Relaxed structures: Ga2SbAs

In Ga2SbAs, one Sb atom in 8 was replaced by S or Se. All runs used one cell of 32 atoms, in which the atoms and the lattice relaxed.

S substituting for Sb in Ga2SbAs (P-4m2), 1 in 8, relaxed in PBE (VASP):
{"group": "I-42m", "cell": {"a": 11.921, "c": 11.958}, "sites": [["As", "16j", 0.0021, 0.2477, 0.2524], ["Ga", "8i", 0.1194, 0.1194, 0.6282], ["Ga", "8i", 0.1266, 0.1266, 0.1334], ["Ga", "16j", 0.1242, 0.3735, 0.8649], ["S", "2b", 0, 0, 0.5], ["Sb", "2a", 0, 0, 0], ["Sb", "4c", 0, 0.5, 0], ["Sb", "8i", 0.2477, 0.2477, 0.4983]]}

Se substituting for Sb in Ga2SbAs (P-4m2), 1 in 8, relaxed in PBE (VASP):
{"group": "I-42m", "cell": {"a": 11.957, "c": 11.99}, "sites": [["As", "16j", 0.0019, 0.2488, 0.251], ["Ga", "8i", 0.1235, 0.1235, 0.6326], ["Ga", "8i", 0.126, 0.126, 0.1331], ["Ga", "16j", 0.1244, 0.3742, 0.8655], ["Sb", "2a", 0, 0, 0], ["Sb", "4c", 0, 0.5, 0], ["Sb", "8i", 0.2486, 0.2486, 0.4983], ["Se", "2b", 0, 0, 0.5]]}
